Relaxed structures: CdHg2ZnS4

In CdHg2ZnS4, one Zn atom in 4 was replaced by B, Cu or Ga. All runs used one cell of 32 atoms, in which the atoms and the lattice relaxed.

CdHg2ZnS4 (I-42m), relaxed in r2SCAN (our DFT code):
{"group": "I-42m", "cell": {"a": 5.785, "c": 11.507}, "sites": [["Cd", "2a", 0, 0, 0], ["Hg", "4d", 0, 0.5, 0.25], ["S", "8i", 0.2348, 0.2348, 0.6165], ["Zn", "2b", 0, 0, 0.5]]}

CdHg2ZnS4 (I-42m), relaxed in SG4 (VASP):
{"group": "I-42m", "cell": {"a": 5.747, "c": 11.42}, "sites": [["Cd", "2a", 0, 0, 0], ["Hg", "4d", 0, 0.5, 0.25], ["S", "8i", 0.2351, 0.2351, 0.6168], ["Zn", "2b", 0, 0, 0.5]]}

CdHg2ZnS4 (I-42m), relaxed in r2SCAN+SOC (our DFT code):
{"group": "I-42m", "cell": {"a": 5.778, "c": 11.465}, "sites": [["Cd", "2a", 0, 0, 0], ["Hg", "4d", 0, 0.5, 0.25], ["S", "8i", 0.2349, 0.2349, 0.6171], ["Zn", "2b", 0, 0, 0.5]]}

B substituting for Zn in CdHg2ZnS4 (I-42m), 1 in 4, relaxed in r2SCAN (our DFT code):
{"group": "I-4m2", "cell": {"a": 8.142, "c": 22.805}, "sites": [["B", "2b", 0, 0, 0.5], ["Cd", "4e", 0, 0, 0.2423], ["Cd", "4f", 0, 0.5, 0.0023], ["Hg", "16j", 0.2405, 0.2432, 0.377], ["S", "8i", 0, 0.2006, 0.5484], ["S", "8i", 0, 0.2348, 0.0581], ["S", "8i", 0, 0.2591, 0.3058], ["S", "8i", 0, 0.2729, 0.8133], ["Zn", "2a", 0, 0, 0], ["Zn", "2c", 0, 0.5, 0.25], ["Zn", "2d", 0, 0.5, 0.75]]}

B substituting for Zn in CdHg2ZnS4 (I-42m), 1 in 4, relaxed in PBEsol (our DFT code):
{"group": "I-4m2", "cell": {"a": 8.074, "c": 22.601}, "sites": [["B", "2b", 0, 0, 0.5], ["Cd", "4e", 0, 0, 0.242], ["Cd", "4f", 0, 0.5, 0.0026], ["Hg", "16j", 0.2403, 0.2429, 0.3771], ["S", "8i", 0, 0.2015, 0.5486], ["S", "8i", 0, 0.235, 0.0584], ["S", "8i", 0, 0.2583, 0.3059], ["S", "8i", 0, 0.2727, 0.8137], ["Zn", "2a", 0, 0, 0], ["Zn", "2c", 0, 0.5, 0.25], ["Zn", "2d", 0, 0.5, 0.75]]}

B substituting for Zn in CdHg2ZnS4 (I-42m), 1 in 4, relaxed in SG4 (VASP):
{"group": "I-4m2", "cell": {"a": 8.086, "c": 22.595}, "sites": [["B", "2b", 0, 0, 0.5], ["Cd", "4e", 0, 0, 0.2415], ["Cd", "4f", 0, 0.5, 0.0026], ["Hg", "16j", 0.2396, 0.2425, 0.3772], ["S", "8i", 0, 0.2006, 0.5483], ["S", "8i", 0, 0.2347, 0.0584], ["S", "8i", 0, 0.2581, 0.3057], ["S", "8i", 0, 0.2734, 0.814], ["Zn", "2a", 0, 0, 0], ["Zn", "2c", 0, 0.5, 0.25], ["Zn", "2d", 0, 0.5, 0.75]]}

B substituting for Zn in CdHg2ZnS4 (I-42m), 1 in 4, relaxed in r2SCAN+SOC (our DFT code):
{"group": "I-4m2", "cell": {"a": 8.135, "c": 22.699}, "sites": [["B", "2b", 0, 0, 0.5], ["Cd", "4e", 0, 0, 0.2423], ["Cd", "4f", 0, 0.5, 0.0019], ["Hg", "16j", 0.2406, 0.2434, 0.3771], ["S", "8i", 0, 0.2006, 0.5487], ["S", "8i", 0, 0.235, 0.0583], ["S", "8i", 0, 0.259, 0.3061], ["S", "8i", 0, 0.2728, 0.8137], ["Zn", "2a", 0, 0, 0], ["Zn", "2c", 0, 0.5, 0.25], ["Zn", "2d", 0, 0.5, 0.75]]}

Cu substituting for Zn in CdHg2ZnS4 (I-42m), 1 in 4, relaxed in r2SCAN (our DFT code):
{"group": "I-4m2", "cell": {"a": 8.112, "c": 23.223}, "sites": [["Cd", "4e", 0, 0, 0.2503], ["Cd", "4f", 0, 0.5, 0.5011], ["Cu", "2b", 0, 0, 0.5], ["Hg", "16j", 0.246, 0.2502, 0.6242], ["S", "8i", 0, 0.2293, 0.5571], ["S", "8i", 0, 0.2356, 0.0583], ["S", "8i", 0, 0.2649, 0.8084], ["S", "8i", 0, 0.2655, 0.3086], ["Zn", "2a", 0, 0, 0], ["Zn", "2c", 0, 0.5, 0.25], ["Zn", "2d", 0, 0.5, 0.75]]}

Cu substituting for Zn in CdHg2ZnS4 (I-42m), 1 in 4, relaxed in PBEsol (our DFT code):
{"group": "I-4m2", "cell": {"a": 8.047, "c": 22.998}, "sites": [["Cd", "4e", 0, 0, 0.2502], ["Cd", "4f", 0, 0.5, 0.5013], ["Cu", "2b", 0, 0, 0.5], ["Hg", "16j", 0.2458, 0.2502, 0.6241], ["S", "8i", 0, 0.2289, 0.5569], ["S", "8i", 0, 0.2362, 0.0585], ["S", "8i", 0, 0.2645, 0.8086], ["S", "8i", 0, 0.265, 0.3088], ["Zn", "2a", 0, 0, 0], ["Zn", "2c", 0, 0.5, 0.25], ["Zn", "2d", 0, 0.5, 0.75]]}

Cu substituting for Zn in CdHg2ZnS4 (I-42m), 1 in 4, relaxed in SG4 (VASP):
{"group": "I-4m2", "cell": {"a": 8.058, "c": 23.027}, "sites": [["Cd", "4e", 0, 0, 0.2504], ["Cd", "4f", 0, 0.5, 0.5013], ["Cu", "2b", 0, 0, 0.5], ["Hg", "16j", 0.2457, 0.2503, 0.6241], ["S", "8i", 0, 0.2288, 0.5569], ["S", "8i", 0, 0.2359, 0.0585], ["S", "8i", 0, 0.2647, 0.8086], ["S", "8i", 0, 0.2653, 0.3088], ["Zn", "2a", 0, 0, 0], ["Zn", "2c", 0, 0.5, 0.25], ["Zn", "2d", 0, 0.5, 0.75]]}

Cu substituting for Zn in CdHg2ZnS4 (I-42m), 1 in 4, relaxed in r2SCAN+SOC (our DFT code):
{"group": "I-4m2", "cell": {"a": 8.106, "c": 23.118}, "sites": [["Cd", "4e", 0, 0, 0.2502], ["Cd", "4f", 0, 0.5, 0.5011], ["Cu", "2b", 0, 0, 0.5], ["Hg", "16j", 0.2461, 0.2501, 0.6242], ["S", "8i", 0, 0.2294, 0.5574], ["S", "8i", 0, 0.2356, 0.0586], ["S", "8i", 0, 0.2649, 0.8087], ["S", "8i", 0, 0.2655, 0.3089], ["Zn", "2a", 0, 0, 0], ["Zn", "2c", 0, 0.5, 0.25], ["Zn", "2d", 0, 0.5, 0.75]]}

Ga substituting for Zn in CdHg2ZnS4 (I-42m), 1 in 4, relaxed in r2SCAN (our DFT code):
{"group": "I-4m2", "cell": {"a": 8.209, "c": 23.141}, "sites": [["Cd", "4e", 0, 0, 0.2488], ["Cd", "4f", 0, 0.5, 0.0009], ["Ga", "2b", 0, 0, 0.5], ["Hg", "16j", 0.2444, 0.2514, 0.1262], ["S", "8i", 0, 0.2304, 0.5577], ["S", "8i", 0, 0.235, 0.0576], ["S", "8i", 0, 0.2641, 0.3074], ["S", "8i", 0, 0.2667, 0.8087], ["Zn", "2a", 0, 0, 0], ["Zn", "2c", 0, 0.5, 0.25], ["Zn", "2d", 0, 0.5, 0.75]]}

Ga substituting for Zn in CdHg2ZnS4 (I-42m), 1 in 4, relaxed in PBEsol (our DFT code):
{"group": "I-4m2", "cell": {"a": 8.142, "c": 22.941}, "sites": [["Cd", "4e", 0, 0, 0.2488], ["Cd", "4f", 0, 0.5, 0.0012], ["Ga", "2b", 0, 0, 0.5], ["Hg", "16j", 0.245, 0.2513, 0.1262], ["S", "8i", 0, 0.2325, 0.5583], ["S", "8i", 0, 0.2353, 0.0579], ["S", "8i", 0, 0.2636, 0.3076], ["S", "8i", 0, 0.2661, 0.8088], ["Zn", "2a", 0, 0, 0], ["Zn", "2c", 0, 0.5, 0.25], ["Zn", "2d", 0, 0.5, 0.75]]}

Ga substituting for Zn in CdHg2ZnS4 (I-42m), 1 in 4, relaxed in SG4 (VASP):
{"group": "I-4m2", "cell": {"a": 8.154, "c": 22.951}, "sites": [["Cd", "4e", 0, 0, 0.2486], ["Cd", "4f", 0, 0.5, 0.001], ["Ga", "2b", 0, 0, 0.5], ["Hg", "16j", 0.2449, 0.2516, 0.1261], ["S", "8i", 0, 0.2317, 0.5582], ["S", "8i", 0, 0.2351, 0.0578], ["S", "8i", 0, 0.2638, 0.3075], ["S", "8i", 0, 0.2665, 0.8089], ["Zn", "2a", 0, 0, 0], ["Zn", "2c", 0, 0.5, 0.25], ["Zn", "2d", 0, 0.5, 0.75]]}

Ga substituting for Zn in CdHg2ZnS4 (I-42m), 1 in 4, relaxed in r2SCAN+SOC (our DFT code):
{"group": "I-4m2", "cell": {"a": 8.2, "c": 23.049}, "sites": [["Cd", "4e", 0, 0, 0.2487], ["Cd", "4f", 0, 0.5, 0.0009], ["Ga", "2b", 0, 0, 0.5], ["Hg", "16j", 0.2444, 0.2514, 0.1262], ["S", "8i", 0, 0.2305, 0.558], ["S", "8i", 0, 0.235, 0.0579], ["S", "8i", 0, 0.264, 0.3077], ["S", "8i", 0, 0.2667, 0.8091], ["Zn", "2a", 0, 0, 0], ["Zn", "2c", 0, 0.5, 0.25], ["Zn", "2d", 0, 0.5, 0.75]]}
